Relaxed structures: Pb2HfNbO6

Biaxial strain was applied to Pb2HfNbO6 in the (100) plane. Positive strain is tensile. The atoms and the rest of the lattice relaxed, so that the only stress is the imposed one.

Pb2HfNbO6 (P4/mmm), +0.75% biaxial strain in the (100) plane, relaxed in PBEsol (VASP):
{"group": "Pmmm", "cell": {"a": 4.056, "b": 4.105, "c": 8.207}, "sites": [["Hf", "1f", 0.5, 0.5, 0], ["Nb", "1h", 0.5, 0.5, 0.5], ["O", "1b", 0.5, 0, 0], ["O", "1d", 0.5, 0, 0.5], ["O", "1e", 0, 0.5, 0], ["O", "1g", 0, 0.5, 0.5], ["O", "2t", 0.5, 0.5, 0.2547], ["Pb", "2q", 0, 0, 0.2489]]}

Pb2HfNbO6 (P4/mmm), +1.5% biaxial strain in the (100) plane, relaxed in PBEsol (VASP):
{"group": "Pmmm", "cell": {"a": 4.039, "b": 4.136, "c": 8.268}, "sites": [["Hf", "1f", 0.5, 0.5, 0], ["Nb", "1h", 0.5, 0.5, 0.5], ["O", "1b", 0.5, 0, 0], ["O", "1d", 0.5, 0, 0.5], ["O", "1e", 0, 0.5, 0], ["O", "1g", 0, 0.5, 0.5], ["O", "2t", 0.5, 0.5, 0.2548], ["Pb", "2q", 0, 0, 0.2489]]}

Pb2HfNbO6 (P4/mmm), +2.25% biaxial strain in the (100) plane, relaxed in PBEsol (VASP):
{"group": "Pmmm", "cell": {"a": 4.023, "b": 4.166, "c": 8.329}, "sites": [["Hf", "1f", 0.5, 0.5, 0], ["Nb", "1h", 0.5, 0.5, 0.5], ["O", "1b", 0.5, 0, 0], ["O", "1d", 0.5, 0, 0.5], ["O", "1e", 0, 0.5, 0], ["O", "1g", 0, 0.5, 0.5], ["O", "2t", 0.5, 0.5, 0.2549], ["Pb", "2q", 0, 0, 0.249]]}

Pb2HfNbO6 (P4/mmm), +2.25% biaxial strain in the (100) plane, other dimensions held, relaxed in PBEsol (VASP):
{"group": "Pmmm", "cell": {"a": 4.075, "b": 4.166, "c": 8.329}, "sites": [["Hf", "1f", 0.5, 0.5, 0], ["Nb", "1h", 0.5, 0.5, 0.5], ["O", "1b", 0.5, 0, 0], ["O", "1d", 0.5, 0, 0.5], ["O", "1e", 0, 0.5, 0], ["O", "1g", 0, 0.5, 0.5], ["O", "2t", 0.5, 0.5, 0.2551], ["Pb", "2q", 0, 0, 0.2492]]}
